Triclinic B6AsP3Sb2 from first principles

B6AsP3Sb2 was derived from B3As2Sb (Imm2; itself made from BAs by substitution) by replacing 75% of the As by P in an ordered pattern.

Our DFT code relaxed the cell in r2SCAN, with our DFT code's soft PAW datasets, plane waves to 500 eV, Gaussian smearing of 0.02 eV. That geometry also served for the hybrid HSE06 (our DFT code). A copy was also relaxed with PBEsol (our DFT code).

Computing times, on virtual CPUs of a shared AMD EPYC server
Method | k-points | One run
r2SCAN (our DFT code) | 5×5×5 | 1.7 min on 1 CPU
PBEsol (our DFT code) | 5×5×5 | 57 s on 1 CPU
r2SCAN+D3(BJ)-ATM (our DFT code) | 5×5×5 | 98 s on 1 CPU
HSE06 (our DFT code) | 3×3×3 | 55 s on 1 CPU
RPA@r2SCAN (VASP) | n/a | not given
One run is the wall time to compute the 12-atom cell from scratch, at fixed geometry with those k-points, plus any analysis of its bands, orbitals and charges, which differs between methods. The RPA's time for a cell covers about twenty starts of its program, on the primitive cell and several k-meshes, which count as one run.

Spin-orbit coupling is left out of the properties listed below, though the crystal holds Sb. The formation energy's elemental references include orthorhombic P.

Method | Band gap (eV) | Formation energy (eV/atom) | Volume per atom (Å³) | Bulk modulus (GPa)
r2SCAN | 0.78 | −0.083 | 13.90 | n/a
HSE06 | 1.25 | n/a | n/a | n/a
PBEsol | 0.54 | −0.044 | 13.72 | 140

In r2SCAN the gap is indirect; the valence edge is mainly B p and Sb p. The cohesive energies that follow leave out zero-point motion and spin-orbit coupling. Auxiliary-field quantum Monte Carlo (AFQMC, in our DFT code with VASP) gives a cohesive energy of 4.71 ± 0.07 eV/atom at the r2SCAN geometry, while PBEsol gives 5.15, r2SCAN gives 4.68, Hartree-Fock gives 2.81 and the RPA on Hartree-Fock's orbitals gives 4.35.

At 0 K, r2SCAN finds no imaginary vibration at the zone centre. Its r2SCAN energy of mixing from B3As2Sb and B3P2Sb in the Imm2 structure is +3 meV/atom. The RPA's numerical error is about 5 meV per atom in a crystal with a clear gap and 15 in one without, or at times three times that, so it doesn't resolve smaller differences. In RPA@r2SCAN (VASP), at the r2SCAN geometry, this crystal's formation energy from the elements is −0.133 eV/atom, and its energy of mixing from B3As2Sb and B3P2Sb in the Imm2 structure is 3.4 meV/atom.

The crystal is triclinic (P1). Its primitive cell in fractional coordinates:
a, b, c = 5.887, 5.888, 5.897 Å; α, β, γ = 99.73°, 80.27°, 60.11°
B 0.8174 0.5361 0.6392
B 0.3189 0.0472 0.1373
B 0.5994 0.3982 0.1018
B 0.1125 0.9016 0.604
B 0.4415 0.194 0.6412
B 0.9574 0.6759 0.1235
P 0.1716 0.1697 0.5029
P 0.6703 0.6652 0.0005
P 0.3307 0.3292 0.0009
As 0.8317 0.8298 0.501
Sb 0.9998 0.0022 0.9986
Sb 0.4988 0.5008 0.4991